Relaxed structures: FeNi2Si

In FeNi2Si, every Fe atom was replaced by Mn, Co or Os. Each began in the structure of FeNi2Si, and the atoms and the lattice relaxed within its symmetry.

OsNi2Si (Fm-3m), held on the lattice of FeNi2Si, spin-polarized, relaxed in PBEsol (Quantum ESPRESSO):
{"group": "Fm-3m", "cell": {"a": 5.576}, "sites": [["Ni", "8c", 0.25, 0.25, 0.25], ["Os", "4a", 0, 0, 0], ["Si", "4b", 0, 0, 0.5]]}
